Computed properties of SbTaBr8 (P2/m)

This crystal was derived from SbTaF8 (P2/m; itself made from VF4 by substitution) by replacing F by Br.

Structure relaxed by PBE+D3(BJ) in our DFT code. Also run on that structure: the hybrid PBE0@PBE (GPAW). Relaxed separately: the machine-learned potential SevenNet-0+D3(BJ).

Computing times, on virtual CPUs of a shared Intel Xeon (Granite Rapids) server
Method | k-points | One run
PBE+D3(BJ) (our DFT code) | 4×3×4 | 84 s on 1 CPU
r2SCAN (our DFT code) | 4×3×4 | 52 s on 1 CPU
PBE0@PBE (GPAW) | 2×2×3 | not given
SevenNet-0+D3(BJ) | n/a | under 1 s on 1 CPU
One run is the wall time to compute the 10-atom cell from scratch, at fixed geometry with those k-points, plus any analysis of its bands, orbitals and charges, which differs between methods.

The cell's proportions changed by 29% as it relaxed. The PBE0@PBE k-mesh misses a band edge, which was reached by a step of 0.21 eV along the PBE+D3(BJ) bands. The formation energy's elemental references include the Br2 molecule.

data_SbTaBr8
_symmetry_space_group_name_H-M 'P2/m'
_symmetry_Int_Tables_number 10
_cell_length_a 6.161
_cell_length_b 7.597
_cell_length_c 6.719
_cell_angle_alpha 90
_cell_angle_beta 93.36
_cell_angle_gamma 90
loop_
_atom_site_label
_atom_site_fract_x
_atom_site_fract_y
_atom_site_fract_z
Br1 0.2502 0.5 0.3365
Br2 0.7304 0.2355 0.1874
Br3 0.2605 0 0.2804
Sb1 0 0.5 0
Ta1 0.5 0 0

Ta has 6 Br at 2.46 to 2.57 Å; Sb has 6 Br at 2.66 to 2.94 Å.

At 0 K, SevenNet-0+D3(BJ) finds it unstable, with imaginary vibration at the zone centre (down to 25i cm⁻¹).

Band gap (eV): PBE+D3(BJ) gives 0.36, PBE0@PBE gives 1.82
Formation energy (eV/atom): PBE+D3(BJ) gives −0.931, SevenNet-0+D3(BJ) gives −0.987
Volume per atom (Å³): PBE+D3(BJ) gives 31.40, SevenNet-0+D3(BJ) gives 31.41
Bulk modulus (GPa): SevenNet-0+D3(BJ) gives 15
Harmonic-mean electron mass (m_e): PBE+D3(BJ) gives 0.514

In PBE+D3(BJ) the gap is indirect; the valence edge is mainly Br p; the conduction edge is mainly Ta d and Br p.